Computed properties of ZrTi2C (P63/mmc)

The starting structure is that of Ti2AlC (P6_3/mmc), with Al replaced by Zr.

Structure relaxed by PBEsol in the program VASP. Also run on that structure: r2SCAN (GPAW). Relaxed separately: the machine-learned potential PET-OMAD-S.

Computing times, on virtual CPUs of a shared server
Method | k-points | One run
PBEsol (VASP) | 13×13×2 | not given
r2SCAN (GPAW) | 13×13×2 | 3.4 min on 8 CPUs
PET-OMAD-S | n/a | under 1 s on 1 CPU
One run is the wall time to compute the 8-atom cell from scratch, at fixed geometry with those k-points, plus any analysis of its bands, orbitals and charges, which differs between methods.

The density of states is a broadened average over interpolated bands, and can be 20% or more from the value at the Fermi level itself. The formation energy's elemental references include diamond-cubic C.

The crystal is hexagonal (P63/mmc). Its primitive cell in extended XYZ format, in Å:
8
Lattice="3.0327 0 0 -1.5163 2.6264 0 0 0 15.2133" pbc="T T T"
C 0 0 0
C 0 0 7.607
Ti 0 1.751 1.16
Ti 1.516 0.875 8.766
Ti 1.516 0.875 14.054
Ti 0 1.751 6.447
Zr 0 1.751 11.41
Zr 1.516 0.875 3.803

Property | Method and value
Formation energy (eV/atom) | PBEsol gives −0.498, PET-OMAD-S gives −0.513
Bulk modulus (GPa) | PET-OMAD-S gives 115
Density of states within 0.4 eV of E_F (states/eV per atom) | PBEsol gives 0.82, r2SCAN gives 0.73

At 0 K, PBEsol finds no imaginary vibration at the zone centre.